Trigonal NaAuH2 from first principles

The starting structure is a calculated one, made by putting other elements into a structure from the Materials Project or the Crystallography Open Database and relaxing it with the learned potential PET-OMat.

Method
Structure relaxed by HSE06 in the program VASP. Relaxed separately: r2SCAN (VASP).

Computing times, on virtual CPUs of a shared Intel Xeon server
Method | k-points | One run
HSE06 (VASP) | 4×4×4 | not given
r2SCAN (VASP) | 9×9×9 | not given
r2SCAN+D3(BJ) (GPAW) | 9×9×9 | 2.4 min on 2 CPUs
TASK (VASP) | 9×9×9 | not given
RPA@r2SCAN (VASP) | n/a | not given
One run is the wall time to compute the 4-atom cell from scratch, at fixed geometry with those k-points, plus any analysis of its bands, orbitals and charges, which differs between methods. Semilocal runs correct the energies, forces and stresses of HSE06 (VASP) for a coarse k-mesh, and a single run's time leaves them out. The RPA's time for a cell covers about twenty starts of its program, on the primitive cell and several k-meshes, which count as one run.

A mobility here is the drift mobility that phonons alone allow, with no impurities, defects or alloy disorder; a Hall mobility can be 0.6 to 2 times that. It is from the Boltzmann equation at its own method's geometry, with bands fitted to a separate HSE06 run and spin–orbit coupling added. The phonons and couplings are PBEsol's, as the program for them takes no meta-GGA. The phonons are adjusted to match the speeds of sound and zone-centre vibrations of that method, and PBEsol's permittivity is lowered by a rule tuned to measured ones. In tests with r2SCAN the mobility was 0.7 to 1.2 times the highest measured one for the purest crystals (Si, Ge, GaAs and InP). Across 33 crystals this ratio was typically 1.3, as it was with PBEsol, and between 0.8 and 5 in four cases out of five. A change of under about 10% can be numerical. The HSE06 k-mesh is coarse, which can put its gap about 0.05 eV off.

Structure
The crystal is trigonal (R-3m). Its primitive cell in fractional coordinates:
a, b, c = 3.73, 3.73, 5.478 Å; α, β, γ = 109.9°, 90°, 120°
H 0.6086 0.2172 0.8259
H 0.3914 0.7828 0.1741
Na 0 0 0
Au 0.5 0 0.5

Stability
At 0 K, PBEsol in the program Quantum ESPRESSO finds no imaginary vibration at the zone centre, though the machine-learned potential PET-MAD-S 1.6 finds it unstable, with imaginary vibration in a supercell of 32 atoms (down to 35i cm⁻¹). The RPA's numerical error is about 5 meV per atom in a crystal with a clear gap and 15 in one without, or at times three times that, so it doesn't resolve smaller differences. In RPA@r2SCAN (VASP), at the HSE06 geometry, this crystal's formation energy from the elements is −0.174 eV/atom.

Properties
Property | Method and value
Band gap (eV) | HSE06 gives 2.84, r2SCAN gives 2.19
Formation energy (eV/atom) | HSE06 gives −0.199, r2SCAN gives −0.243
Volume per atom (Å³) | HSE06 gives 15.17, r2SCAN gives 14.33
Electron mobility at 300 K (mean over directions), in cm²/(V s) | r2SCAN gives 105

In HSE06 the gap is indirect. Local-orbital LDA in the program SIESTA disagrees on the volume per atom, giving 12.51 Å³. PBEsol+D3 in the program GPAW disagrees on the band gap, giving 1.47 eV.